Relaxed structures: Ag

One point defect at a time was put into pure Ag: Ag vacancy; H interstitial. The perfect cell has 27 atoms. Its lattice was held, and the atoms relaxed.

A neutral H interstitial in Ag (Fm-3m), 27-atom cell, relaxed in PBE (Quantum ESPRESSO):
{"group": "Fm-3m", "cell": {"a": 12.442}, "sites": [["Ag", "4a", 0, 0, 0], ["Ag", "24e", 0, 0, 0.3304], ["Ag", "32f", 0.1669, 0.1669, 0.3331], ["Ag", "48h", 0, 0.167, 0.167], ["H", "4b", 0, 0, 0.5]]}
